Relaxed structures: YInN2

One point defect at a time was put into YInN2: In-on-Y antisite; Y interstitial. The perfect cell has 32 atoms. Its lattice was held, and the atoms relaxed.

A neutral In-on-Y antisite in YInN2 (P4/mmm), 32-atom cell, relaxed in PBE (VASP):
{"group": "I4/mmm", "cell": {"a": 9.649, "c": 9.65}, "sites": [["In", "2a", 0, 0, 0], ["In", "16n", 0, 0.2501, 0.2509], ["N", "4d", 0, 0.5, 0.25], ["N", "4e", 0, 0, 0.2434], ["N", "8f", 0.25, 0.25, 0.25], ["N", "8i", 0, 0.2514, 0], ["N", "8j", 0, 0.249, 0.5], ["Y", "2b", 0, 0, 0.5], ["Y", "4c", 0, 0.5, 0], ["Y", "8h", 0.2471, 0.2471, 0]]}

A neutral Y interstitial in YInN2 (P4/mmm), 32-atom cell, relaxed in PBE (VASP):
33
Lattice="6.8228 0 4.8248 0 6.8228 4.8248 0 -6.8228 4.8248" pbc="T T T"
In 1.706 -1.12 2.28
Y 3.544 0.147 4.676
N 1.706 1.799 4.697
N 5.19 -1.492 4.811
N 1.706 -4.707 4.925
Y 3.537 -3.144 4.987
N 1.706 -1.385 5.119
In 1.706 0.807 6.763
N 3.428 -6.576 7.167
Y 1.706 -4.908 7.229
In 5.104 -4.947 7.225
In 5.12 -1.521 7.235
N 3.704 0.142 7.192
N 6.806 0.247 7.167
In 5.13 1.876 7.225
N 3.427 -3.265 7.306
N 6.464 -3.234 7.268
In 1.706 -1.869 7.336
N 3.77 3.589 7.268
In 1.706 3.125 7.672
Y 6.814 -6.58 9.538
Y 6.69 0.147 9.501
Y 3.42 0.243 9.538
N 1.706 -1.477 9.602
N 5.044 -1.492 9.636
N 5.121 -4.915 9.653
Y 3.426 -3.244 9.719
N 5.113 1.908 9.653
Y 6.808 3.578 9.719
Y 6.697 -3.144 9.812
N 6.53 0.142 12.017
N 6.807 -3.265 12.131
In 5.114 -1.521 12.06
